Relaxed structures: HfMoN2

Biaxial strain was applied to HfMoN2 in the (10-10) plane. Positive strain is tensile. The atoms and the rest of the lattice relaxed, so that the only stress is the imposed one.

HfMoN2 (P-3m1), -1% biaxial strain in the (10-10) plane, relaxed in PBE (VASP):
{"group": "C2/m", "cell": {"a": 5.167, "b": 2.932, "c": 5.737, "beta": 90.03}, "sites": [["Hf", "2a", 0, 0, 0], ["Mo", "2c", 0, 0, 0.5], ["N", "4i", 0.1689, 0.5, 0.2553]]}

HfMoN2 (P-3m1), -2% biaxial strain in the (10-10) plane, relaxed in PBE (VASP):
{"group": "C2/m", "cell": {"a": 5.207, "b": 2.902, "c": 5.679, "beta": 90.04}, "sites": [["Hf", "2a", 0, 0, 0], ["Mo", "2c", 0, 0, 0.5], ["N", "4i", 0.1715, 0.5, 0.255]]}

HfMoN2 (P-3m1), -3% biaxial strain in the (10-10) plane, relaxed in PBE (VASP):
{"group": "C2/m", "cell": {"a": 5.251, "b": 2.873, "c": 5.621, "beta": 90.06}, "sites": [["Hf", "2a", 0, 0, 0], ["Mo", "2c", 0, 0, 0.5], ["N", "4i", 0.1742, 0.5, 0.2547]]}

HfMoN2 (P-3m1), -3% biaxial strain in the (10-10) plane, other dimensions held, relaxed in PBE (VASP):
{"group": "C2/m", "cell": {"a": 5.13, "b": 2.873, "c": 5.621, "beta": 90.0}, "sites": [["Hf", "2a", 0, 0, 0], ["Mo", "2c", 0, 0, 0.5], ["N", "4i", 0.1711, 0.5, 0.7445]]}
